Relaxed structures: Ti2Ru4Ni2Al3Si

Biaxial strain was applied to Ti2Ru4Ni2Al3Si in the (001) plane. Positive strain is tensile. The atoms and the rest of the lattice relaxed, so that the only stress is the imposed one.

Ti2Ru4Ni2Al3Si (I4mm), -1% biaxial strain in the (001) plane, relaxed in r2SCAN (VASP):
{"group": "I4mm", "cell": {"a": 4.227, "c": 17.394}, "sites": [["Al", "2a", 0, 0, 0.3369], ["Al", "2a", 0, 0, 0.5015], ["Al", "2a", 0, 0, 0.8357], ["Ni", "4b", 0, 0.5, 0.08], ["Ru", "4b", 0, 0.5, 0.2465], ["Ru", "4b", 0, 0.5, 0.4229], ["Si", "2a", 0, 0, 0.9973], ["Ti", "2a", 0, 0, 0.1633], ["Ti", "2a", 0, 0, 0.6665]]}

Ti2Ru4Ni2Al3Si (I4mm), -1% biaxial strain in the (001) plane, relaxed in PBEsol (VASP):
{"group": "I4mm", "cell": {"a": 4.212, "c": 17.322}, "sites": [["Al", "2a", 0, 0, 0.3367], ["Al", "2a", 0, 0, 0.5019], ["Al", "2a", 0, 0, 0.8354], ["Ni", "4b", 0, 0.5, 0.0803], ["Ru", "4b", 0, 0.5, 0.246], ["Ru", "4b", 0, 0.5, 0.4229], ["Si", "2a", 0, 0, 0.9978], ["Ti", "2a", 0, 0, 0.1633], ["Ti", "2a", 0, 0, 0.6665]]}

Ti2Ru4Ni2Al3Si (I4mm), -2% biaxial strain in the (001) plane, relaxed in r2SCAN (VASP):
{"group": "I4mm", "cell": {"a": 4.184, "c": 17.512}, "sites": [["Al", "2a", 0, 0, 0.337], ["Al", "2a", 0, 0, 0.5017], ["Al", "2a", 0, 0, 0.8357], ["Ni", "4b", 0, 0.5, 0.0799], ["Ru", "4b", 0, 0.5, 0.2465], ["Ru", "4b", 0, 0.5, 0.4229], ["Si", "2a", 0, 0, 0.9977], ["Ti", "2a", 0, 0, 0.1632], ["Ti", "2a", 0, 0, 0.6662]]}

Ti2Ru4Ni2Al3Si (I4mm), -2% biaxial strain in the (001) plane, relaxed in PBEsol (VASP):
{"group": "I4mm", "cell": {"a": 4.17, "c": 17.449}, "sites": [["Al", "2a", 0, 0, 0.3367], ["Al", "2a", 0, 0, 0.5022], ["Al", "2a", 0, 0, 0.8354], ["Ni", "4b", 0, 0.5, 0.0802], ["Ru", "4b", 0, 0.5, 0.246], ["Ru", "4b", 0, 0.5, 0.4228], ["Si", "2a", 0, 0, 0.9982], ["Ti", "2a", 0, 0, 0.1633], ["Ti", "2a", 0, 0, 0.6662]]}

Ti2Ru4Ni2Al3Si (I4mm), -3% biaxial strain in the (001) plane, relaxed in r2SCAN (VASP):
{"group": "I4mm", "cell": {"a": 4.141, "c": 17.641}, "sites": [["Al", "2a", 0, 0, 0.3371], ["Al", "2a", 0, 0, 0.502], ["Al", "2a", 0, 0, 0.8356], ["Ni", "4b", 0, 0.5, 0.0797], ["Ru", "4b", 0, 0.5, 0.2465], ["Ru", "4b", 0, 0.5, 0.4228], ["Si", "2a", 0, 0, 0.9981], ["Ti", "2a", 0, 0, 0.1631], ["Ti", "2a", 0, 0, 0.666]]}

Ti2Ru4Ni2Al3Si (I4mm), -3% biaxial strain in the (001) plane, relaxed in PBEsol (VASP):
{"group": "I4mm", "cell": {"a": 4.127, "c": 17.59}, "sites": [["Al", "2a", 0, 0, 0.3367], ["Al", "2a", 0, 0, 0.5025], ["Al", "2a", 0, 0, 0.8353], ["Ni", "4b", 0, 0.5, 0.08], ["Ru", "4b", 0, 0.5, 0.246], ["Ru", "4b", 0, 0.5, 0.4227], ["Si", "2a", 0, 0, 0.9987], ["Ti", "2a", 0, 0, 0.1632], ["Ti", "2a", 0, 0, 0.666]]}

Ti2Ru4Ni2Al3Si (I4mm), -3% biaxial strain in the (001) plane, other dimensions held, relaxed in r2SCAN (VASP):
{"group": "I4mm", "cell": {"a": 4.141, "c": 17.283}, "sites": [["Al", "2a", 0, 0, 0.3369], ["Al", "2a", 0, 0, 0.5019], ["Al", "2a", 0, 0, 0.8357], ["Ni", "4b", 0, 0.5, 0.0798], ["Ru", "4b", 0, 0.5, 0.2468], ["Ru", "4b", 0, 0.5, 0.4226], ["Si", "2a", 0, 0, 0.9985], ["Ti", "2a", 0, 0, 0.1629], ["Ti", "2a", 0, 0, 0.6658]]}

Ti2Ru4Ni2Al3Si (I4mm), -3% biaxial strain in the (001) plane, other dimensions held, relaxed in PBEsol (VASP):
{"group": "I4mm", "cell": {"a": 4.127, "c": 17.204}, "sites": [["Al", "2a", 0, 0, 0.3366], ["Al", "2a", 0, 0, 0.5024], ["Al", "2a", 0, 0, 0.8354], ["Ni", "4b", 0, 0.5, 0.0801], ["Ru", "4b", 0, 0.5, 0.2463], ["Ru", "4b", 0, 0.5, 0.4226], ["Si", "2a", 0, 0, 0.999], ["Ti", "2a", 0, 0, 0.1629], ["Ti", "2a", 0, 0, 0.6657]]}
